Crystal record: Na4Pt2S2TeSe (Cm)

Na4Pt2S2TeSe was derived from Cs2PtSSe (Imm2) by replacing 50% of the Se by Te in an ordered pattern, then replacing Cs by Na.

How was it computed?
PBEsol: plane-wave DFT (our DFT code), gave the structure
HSE06: hybrid DFT (our DFT code), relaxed for itself
PET-OMAD-S: machine-learned potential, relaxed for itself

Computing times, on virtual CPUs of a shared AMD EPYC server
Method | k-points | One run
PBEsol (our DFT code) | 6×6×6 | 1.7 min on 1 CPU
r2SCAN (our DFT code) | 6×6×6 | 1.8 min on 1 CPU
HSE06 (our DFT code) | 6×6×6 | 88 s on 8 CPUs
PET-OMAD-S | n/a | under 1 s on 1 CPU
One run is the wall time to compute the 10-atom cell from scratch, at fixed geometry with those k-points, plus any analysis of its bands, orbitals and charges, which differs between methods.

A machine-learned potential finds that this structure, once disturbed, distorts and gains at least 11 meV per atom. Spin-orbit coupling is left out of the properties listed below, though the crystal holds Pt and Te. The formation energy's elemental references include the S8 molecule.

Where are the atoms?
The crystal is monoclinic (Cm). Its primitive cell in fractional coordinates:
a, b, c = 6.04, 6.04, 7.27 Å; α, β, γ = 110.92°, 110.92°, 95.17°
S 0.2481 0.2481 0.359
S 0.2416 0.2416 0.8515
Te 0.7291 0.7291 0.6401
Se 0.7063 0.7063 0.1298
Na 0.8024 0.2058 0.4958
Na 0.8227 0.2407 0.0112
Na 0.2058 0.8024 0.4958
Na 0.2407 0.8227 0.0112
Pt 0.465 0.465 0.7377
Pt 0.4617 0.4617 0.2299

What does the calculation predict?
Method | Band gap (eV) | Formation energy (eV/atom) | Volume per atom (Å³) | Harmonic-mean hole mass (m_e)
PBEsol | 0.46 | −0.766 | 22.41 | n/a
HSE06 | 1.67 | −0.928 | 23.63 | 0.87
PET-OMAD-S | n/a | −0.763 | 22.35 | n/a

In PBEsol the gap is indirect; the valence edge is mainly Pt d, S p and Te p. Local-orbital PBEsol in the program CP2K has no result, as its relaxation didn't settle in 14 steps.

What is known of its stability?
At 0 K, PBEsol finds no imaginary vibration at the zone centre, though r2SCAN in our DFT code finds it unstable against strain.